Relaxed structures: OsSb2

A uniaxial stress strained OsSb2 along [100]. Positive strain is tensile. The atoms and the rest of the lattice relaxed, so that the only stress is the imposed one.

OsSb2 (Pnnm), relaxed in optB88-vdW (SIESTA):
{"group": "Pnnm", "cell": {"a": 6.069, "b": 6.829, "c": 3.296}, "sites": [["Os", "2a", 0, 0, 0], ["Sb", "4g", 0.1814, 0.358, 0]]}

OsSb2 (Pnnm), -2% uniaxial strain along [100], relaxed in r2SCAN (VASP):
{"group": "Pnnm", "cell": {"a": 5.847, "b": 6.756, "c": 3.268}, "sites": [["Os", "2a", 0, 0, 0], ["Sb", "4g", 0.181, 0.3578, 0]]}

OsSb2 (Pnnm), -2% uniaxial strain along [100], relaxed in PBEsol (VASP):
{"group": "Pnnm", "cell": {"a": 5.836, "b": 6.726, "c": 3.228}, "sites": [["Os", "2a", 0, 0, 0], ["Sb", "4g", 0.18, 0.3565, 0]]}

OsSb2 (Pnnm), -1% uniaxial strain along [100], relaxed in r2SCAN (VASP):
{"group": "Pnnm", "cell": {"a": 5.906, "b": 6.739, "c": 3.254}, "sites": [["Os", "2a", 0, 0, 0], ["Sb", "4g", 0.1815, 0.3582, 0]]}

OsSb2 (Pnnm), -1% uniaxial strain along [100], relaxed in PBEsol (VASP):
{"group": "Pnnm", "cell": {"a": 5.896, "b": 6.707, "c": 3.216}, "sites": [["Os", "2a", 0, 0, 0], ["Sb", "4g", 0.1806, 0.3569, 0]]}

OsSb2 (Pnnm), +1% uniaxial strain along [100], relaxed in r2SCAN (VASP):
{"group": "Pnnm", "cell": {"a": 6.026, "b": 6.706, "c": 3.231}, "sites": [["Os", "2a", 0, 0, 0], ["Sb", "4g", 0.1826, 0.3589, 0]]}

OsSb2 (Pnnm), +1% uniaxial strain along [100], relaxed in PBEsol (VASP):
{"group": "Pnnm", "cell": {"a": 6.015, "b": 6.671, "c": 3.195}, "sites": [["Os", "2a", 0, 0, 0], ["Sb", "4g", 0.1819, 0.3577, 0]]}

OsSb2 (Pnnm), +2% uniaxial strain along [100], relaxed in r2SCAN (VASP):
{"group": "Pnnm", "cell": {"a": 6.085, "b": 6.69, "c": 3.22}, "sites": [["Os", "2a", 0, 0, 0], ["Sb", "4g", 0.1831, 0.3593, 0]]}

OsSb2 (Pnnm), +2% uniaxial strain along [100], relaxed in PBEsol (VASP):
{"group": "Pnnm", "cell": {"a": 6.075, "b": 6.653, "c": 3.185}, "sites": [["Os", "2a", 0, 0, 0], ["Sb", "4g", 0.1825, 0.3581, 0]]}

OsSb2 (Pnnm), +2% uniaxial strain along [100], relaxed in LDA (GPAW):
{"group": "Pnnm", "cell": {"a": 6.018, "b": 6.592, "c": 3.156}, "sites": [["Os", "2a", 0, 0, 0], ["Sb", "4g", 0.1824, 0.3584, 0]]}

OsSb2 (Pnnm), +2% uniaxial strain along [100], relaxed in optB88-vdW (SIESTA):
{"group": "Pnnm", "cell": {"a": 6.19, "b": 6.797, "c": 3.275}, "sites": [["Os", "2a", 0, 0, 0], ["Sb", "4g", 0.1826, 0.3587, 0]]}

OsSb2 (Pnnm), +2% uniaxial strain along [100], other dimensions held, relaxed in r2SCAN (VASP):
{"group": "Pnnm", "cell": {"a": 6.085, "b": 6.722, "c": 3.242}, "sites": [["Os", "2a", 0, 0, 0], ["Sb", "4g", 0.1835, 0.3592, 0]]}

OsSb2 (Pnnm), +2% uniaxial strain along [100], other dimensions held, relaxed in PBEsol (VASP):
{"group": "Pnnm", "cell": {"a": 6.075, "b": 6.689, "c": 3.205}, "sites": [["Os", "2a", 0, 0, 0], ["Sb", "4g", 0.1828, 0.3579, 0]]}
